Relaxed structures: LaAgZn2

In LaAgZn2, every La atom was replaced by Ti, Hf or Au. Each began in the structure of LaAgZn2, and the atoms and the lattice relaxed within its symmetry.

LaAgZn2 (Fm-3m), relaxed in PBEsol+SOC (our DFT code):
{"group": "Fm-3m", "cell": {"a": 6.825}, "sites": [["Ag", "4b", 0, 0, 0.5], ["La", "4a", 0, 0, 0], ["Zn", "8c", 0.25, 0.25, 0.25]]}

LaAgZn2 (Fm-3m), relaxed in HSE12 (our DFT code):
{"group": "Fm-3m", "cell": {"a": 6.97}, "sites": [["Ag", "4b", 0, 0, 0.5], ["La", "4a", 0, 0, 0], ["Zn", "8c", 0.25, 0.25, 0.25]]}

LaAgZn2 (Fm-3m), relaxed in HSE06 (our DFT code):
{"group": "Fm-3m", "cell": {"a": 6.968}, "sites": [["Ag", "4b", 0, 0, 0.5], ["La", "4a", 0, 0, 0], ["Zn", "8c", 0.25, 0.25, 0.25]]}

LaAgZn2 (Fm-3m), relaxed in vdW-DF-cx (SIESTA):
{"group": "Fm-3m", "cell": {"a": 6.813}, "sites": [["Ag", "4b", 0, 0, 0.5], ["La", "4a", 0, 0, 0], ["Zn", "8c", 0.25, 0.25, 0.25]]}

TiAgZn2 (Fm-3m), relaxed in r2SCAN (our DFT code):
{"group": "Fm-3m", "cell": {"a": 6.236}, "sites": [["Ag", "4b", 0, 0, 0.5], ["Ti", "4a", 0, 0, 0], ["Zn", "8c", 0.25, 0.25, 0.25]]}

TiAgZn2 (Fm-3m), relaxed in PBEsol (VASP):
{"group": "Fm-3m", "cell": {"a": 6.196}, "sites": [["Ag", "4b", 0, 0, 0.5], ["Ti", "4a", 0, 0, 0], ["Zn", "8c", 0.25, 0.25, 0.25]]}

TiAgZn2 (Fm-3m), relaxed in PBEsol+SOC (our DFT code):
{"group": "Fm-3m", "cell": {"a": 6.193}, "sites": [["Ag", "4b", 0, 0, 0.5], ["Ti", "4a", 0, 0, 0], ["Zn", "8c", 0.25, 0.25, 0.25]]}

TiAgZn2 (Fm-3m), relaxed in HSE12 (our DFT code):
{"group": "Fm-3m", "cell": {"a": 6.27}, "sites": [["Ag", "4b", 0, 0, 0.5], ["Ti", "4a", 0, 0, 0], ["Zn", "8c", 0.25, 0.25, 0.25]]}

TiAgZn2 (Fm-3m), relaxed in HSE06 (our DFT code):
{"group": "Fm-3m", "cell": {"a": 6.277}, "sites": [["Ag", "4b", 0, 0, 0.5], ["Ti", "4a", 0, 0, 0], ["Zn", "8c", 0.25, 0.25, 0.25]]}

TiAgZn2 (Fm-3m), relaxed in vdW-DF-cx (SIESTA):
{"group": "Fm-3m", "cell": {"a": 6.207}, "sites": [["Ag", "4b", 0, 0, 0.5], ["Ti", "4a", 0, 0, 0], ["Zn", "8c", 0.25, 0.25, 0.25]]}

HfAgZn2 (Fm-3m), relaxed in PBEsol+SOC (our DFT code):
{"group": "Fm-3m", "cell": {"a": 6.348}, "sites": [["Ag", "4b", 0, 0, 0.5], ["Hf", "4a", 0, 0, 0], ["Zn", "8c", 0.25, 0.25, 0.25]]}

HfAgZn2 (Fm-3m), relaxed in HSE12 (our DFT code):
{"group": "Fm-3m", "cell": {"a": 6.443}, "sites": [["Ag", "4b", 0, 0, 0.5], ["Hf", "4a", 0, 0, 0], ["Zn", "8c", 0.25, 0.25, 0.25]]}

HfAgZn2 (Fm-3m), relaxed in HSE06 (our DFT code):
{"group": "Fm-3m", "cell": {"a": 6.446}, "sites": [["Ag", "4b", 0, 0, 0.5], ["Hf", "4a", 0, 0, 0], ["Zn", "8c", 0.25, 0.25, 0.25]]}

HfAgZn2 (Fm-3m), relaxed in vdW-DF-cx (SIESTA):
{"group": "Fm-3m", "cell": {"a": 6.35}, "sites": [["Ag", "4b", 0, 0, 0.5], ["Hf", "4a", 0, 0, 0], ["Zn", "8c", 0.25, 0.25, 0.25]]}

AuAgZn2 (Fm-3m), relaxed in r2SCAN (our DFT code):
{"group": "Fm-3m", "cell": {"a": 6.287}, "sites": [["Ag", "4b", 0, 0, 0.5], ["Au", "4a", 0, 0, 0], ["Zn", "8c", 0.25, 0.25, 0.25]]}

AuAgZn2 (Fm-3m), relaxed in PBEsol+SOC (our DFT code):
{"group": "Fm-3m", "cell": {"a": 6.236}, "sites": [["Ag", "4b", 0, 0, 0.5], ["Au", "4a", 0, 0, 0], ["Zn", "8c", 0.25, 0.25, 0.25]]}

AuAgZn2 (Fm-3m), relaxed in HSE12 (our DFT code):
{"group": "Fm-3m", "cell": {"a": 6.321}, "sites": [["Ag", "4b", 0, 0, 0.5], ["Au", "4a", 0, 0, 0], ["Zn", "8c", 0.25, 0.25, 0.25]]}

AuAgZn2 (Fm-3m), relaxed in HSE06 (our DFT code):
{"group": "Fm-3m", "cell": {"a": 6.325}, "sites": [["Ag", "4b", 0, 0, 0.5], ["Au", "4a", 0, 0, 0], ["Zn", "8c", 0.25, 0.25, 0.25]]}

HfAgZn2 (Fm-3m), held on the lattice of LaAgZn2, relaxed in r2SCAN (our DFT code):
{"group": "Fm-3m", "cell": {"a": 6.918}, "sites": [["Ag", "4b", 0, 0, 0.5], ["Hf", "4a", 0, 0, 0], ["Zn", "8c", 0.25, 0.25, 0.25]]}

HfAgZn2 (Fm-3m), held on the lattice of LaAgZn2, relaxed in PBEsol (VASP):
{"group": "Fm-3m", "cell": {"a": 6.828}, "sites": [["Ag", "4b", 0, 0, 0.5], ["Hf", "4a", 0, 0, 0], ["Zn", "8c", 0.25, 0.25, 0.25]]}

HfAgZn2 (Fm-3m), held on the lattice of LaAgZn2, relaxed in PBEsol+SOC (our DFT code):
{"group": "Fm-3m", "cell": {"a": 6.825}, "sites": [["Ag", "4b", 0, 0, 0.5], ["Hf", "4a", 0, 0, 0], ["Zn", "8c", 0.25, 0.25, 0.25]]}

HfAgZn2 (Fm-3m), held on the lattice of LaAgZn2, relaxed in HSE12 (our DFT code):
{"group": "Fm-3m", "cell": {"a": 6.969}, "sites": [["Ag", "4b", 0, 0, 0.5], ["Hf", "4a", 0, 0, 0], ["Zn", "8c", 0.25, 0.25, 0.25]]}

HfAgZn2 (Fm-3m), held on the lattice of LaAgZn2, relaxed in HSE06 (our DFT code):
{"group": "Fm-3m", "cell": {"a": 6.968}, "sites": [["Ag", "4b", 0, 0, 0.5], ["Hf", "4a", 0, 0, 0], ["Zn", "8c", 0.25, 0.25, 0.25]]}

HfAgZn2 (Fm-3m), held on the lattice of LaAgZn2, relaxed in vdW-DF-cx (SIESTA):
{"group": "Fm-3m", "cell": {"a": 6.812}, "sites": [["Ag", "4b", 0, 0, 0.5], ["Hf", "4a", 0, 0, 0], ["Zn", "8c", 0.25, 0.25, 0.25]]}
